Relaxed structures: Cs2LiCl3

Films of Cs2LiCl3 with (110) faces were cut to different thicknesses. Each has the bulk's composition, and bare surfaces. Indices refer to the conventional cell of the ordered crystal (Cmcm). The in-plane lattice was held at the bulk's, and all atoms relaxed.

Cs2LiCl3 (Cmcm), relaxed in PBE (VASP):
{"group": "Cmcm", "cell": {"a": 4.289, "b": 23.415, "c": 7.878}, "sites": [["Cl", "4c", 0, 0.2019, 0.25], ["Cl", "8f", 0, 0.4109, 0.5019], ["Cs", "4c", 0, 0.0051, 0.25], ["Cs", "4c", 0, 0.1781, 0.75], ["Li", "4c", 0, 0.3517, 0.75]]}

The (110) surface of Cs2LiCl3 (Cmcm), 4.2 Å film, relaxed in PBE (VASP):
12
Lattice="7.8777 0 0 0 11.9021 0 0 0 16.4623" pbc="T T F"
Cs 1.969 10.333 6.756
Cl 4.002 1.05 6.893
Cl 7.814 1.05 6.893
Li 5.908 2.215 7.107
Cl 1.969 6.701 7.579
Cs 1.969 3.393 8.17
Cs 5.908 6.965 8.292
Cl 5.908 3.657 8.884
Li 1.969 8.143 9.355
Cl 0.063 9.308 9.569
Cl 3.875 9.308 9.569
Cs 5.908 0.025 9.706

The (110) surface of Cs2LiCl3 (Cmcm), 8.4 Å film, relaxed in PBE (VASP):
24
Lattice="7.8777 0 0 0 11.9021 0 0 0 20.6741" pbc="T T F"
Cs 1.969 9.98 6.504
Cl 1.969 5.658 6.963
Cs 5.908 6.108 7.142
Cl 3.987 0.515 7.745
Cl 7.829 0.515 7.745
Li 5.908 1.676 8.122
Cl 0.051 8.306 8.784
Cl 3.888 8.306 8.784
Li 1.969 6.941 8.918
Cs 1.969 2.985 9.071
Cl 5.908 3.606 9.43
Cs 5.908 10.658 10.081
Cs 1.969 10.83 10.593
Cl 1.969 5.98 11.245
Cs 5.908 6.6 11.603
Li 5.908 2.644 11.756
Cl 3.989 1.28 11.89
Cl 7.827 1.28 11.89
Li 1.969 7.91 12.553
Cl 0.048 9.07 12.929
Cl 3.891 9.07 12.929
Cs 1.969 3.478 13.532
Cl 5.908 3.928 13.711
Cs 5.908 11.508 14.17

The (110) surface of Cs2LiCl3 (Cmcm), 12.6 Å film, relaxed in PBE (VASP):
36
Lattice="7.8777 0 0 0 11.9021 0 0 0 24.886" pbc="T T F"
Cs 1.969 9.596 6.463
Cl 4.01 0.334 7.005
Cl 7.806 0.334 7.005
Cl 1.969 5.334 6.993
Cs 5.908 5.762 7.054
Li 5.908 1.485 7.455
Cs 1.969 2.426 8.863
Cl 0.036 7.916 8.852
Cl 3.903 7.916 8.852
Li 1.969 6.487 9.012
Cl 5.908 3.117 9.172
Cs 5.908 10.596 9.303
Cs 1.969 9.728 11.08
Cl 1.969 5.505 11.322
Cl 3.98 0.641 11.449
Cl 7.836 0.641 11.449
Li 5.908 2.038 11.449
Cs 5.908 6.127 11.417
Li 1.969 6.775 13.437
Cl 0.041 8.173 13.437
Cl 3.898 8.173 13.437
Cs 1.969 2.686 13.469
Cl 5.908 3.308 13.564
Cs 5.908 10.987 13.806
Cs 1.969 10.119 15.583
Cl 1.969 5.696 15.714
Li 5.908 2.326 15.874
Cl 3.975 0.898 16.034
Cl 7.842 0.898 16.034
Cs 5.908 6.388 16.023
Li 1.969 7.328 17.431
Cs 1.969 3.051 17.832
Cl 5.908 3.48 17.893
Cl 0.072 8.48 17.881
Cl 3.867 8.48 17.881
Cs 5.908 11.119 18.423
